Relaxed structures: AlAs

Films of AlAs with (110) faces were cut to different thicknesses. Each has the bulk's composition, and bare surfaces. The in-plane lattice was held at the bulk's, and all atoms relaxed.

The (110) surface of AlAs (F-43m), 6.1 Å film, relaxed in r2SCAN (VASP):
6
Lattice="5.6769 0 0 0 4.0142 0 0 0 17.0559" pbc="T T F"
As 4.267 0 6.31
Al 3.055 2.007 6.905
Al 5.426 0 8.528
As 1.217 2.007 8.528
Al 3.055 2.007 10.151
As 4.267 0 10.745

The (110) surface of AlAs (F-43m), 8.1 Å film, relaxed in r2SCAN (VASP):
8
Lattice="5.6769 0 0 0 4.0142 0 0 0 19.0838" pbc="T T F"
As 4.27 0 6.305
Al 3.121 2.007 7.019
Al 5.523 0 8.417
As 1.279 2.007 8.587
As 4.117 0 10.496
Al 2.684 2.007 10.667
Al 0.282 0 12.064
As 1.432 2.007 12.779

The (110) surface of AlAs (F-43m), 10.1 Å film, relaxed in r2SCAN (VASP):
10
Lattice="5.6769 0 0 0 4.0142 0 0 0 21.1117" pbc="T T F"
As 4.31 0 6.334
Al 3.148 2.007 7.007
Al 5.538 0 8.471
As 1.288 2.007 8.551
As 4.179 0 10.556
Al 2.731 2.007 10.556
Al 5.538 0 12.641
As 1.288 2.007 12.56
Al 3.148 2.007 14.105
As 4.31 0 14.777

The (110) surface of AlAs (F-43m), 12.2 Å film, relaxed in r2SCAN (VASP):
12
Lattice="5.6769 0 0 0 4.0142 0 0 0 23.1396" pbc="T T F"
As 4.32 0 6.334
Al 3.164 2.007 7.024
Al 5.565 0 8.458
As 1.311 2.007 8.581
As 4.181 0 10.527
Al 2.747 2.007 10.603
Al 5.585 0 12.537
As 1.342 2.007 12.613
As 4.15 0 14.558
Al 2.726 2.007 14.682
Al 0.326 0 16.116
As 1.482 2.007 16.806
